Tetragonal Ba3Zr3Sn2C2 from first principles

This crystal was derived from Sr3Zr3Sn2C2 (P-4m2; itself made from Lu3SnC by substitution) by replacing Sr by Ba.

Structure relaxed by PBEsol in the program GPAW. Relaxed separately: the machine-learned potential PET-MAD-S 1.6.

Computing times, on virtual CPUs of a shared server
Method | k-points | One run
PBEsol (GPAW) | 6×6×3 | 4.1 min on 2 CPUs
TPSS (VASP) | 6×6×3 | not given
PET-MAD-S 1.6 | n/a | under 1 s on 1 CPU
One run is the wall time to compute the 10-atom cell from scratch, at fixed geometry with those k-points, plus any analysis of its bands, orbitals and charges, which differs between methods.

A machine-learned potential finds that this structure, once disturbed, distorts and gains at least 128 meV per atom. The density of states is a broadened average over interpolated bands, and can be 20% or more from the value at the Fermi level itself. The formation energy's elemental references include diamond-cubic C.

{"space_group": "P-4m2 (No. 115)", "abc_angstrom": [4.891, 4.891, 10.386], "angles": [90, 90, 90], "sites": [["C", "2f", 0.5, 0.5, 0.2924], ["Ba", "2g", 0.5, 0, 0.2287], ["Ba", "1b", 0.5, 0.5, 0], ["Zr", "2g", 0, 0.5, 0.2961], ["Zr", "1c", 0.5, 0.5, 0.5], ["Sn", "1a", 0, 0, 0], ["Sn", "1d", 0, 0, 0.5]]}

Method | Formation energy (eV/atom) | Volume per atom (Å³) | Density of states at E_F (states/eV per atom)
PBEsol | −0.014 | 24.85 | 0.62
PET-MAD-S 1.6 | −0.110 | 25.94 | n/a

It has no band gap in PBEsol, and the states at the Fermi level are mainly Zr d.

At 0 K, PET-MAD-S 1.6 finds it unstable, with imaginary vibration at the zone centre (down to 351i cm⁻¹).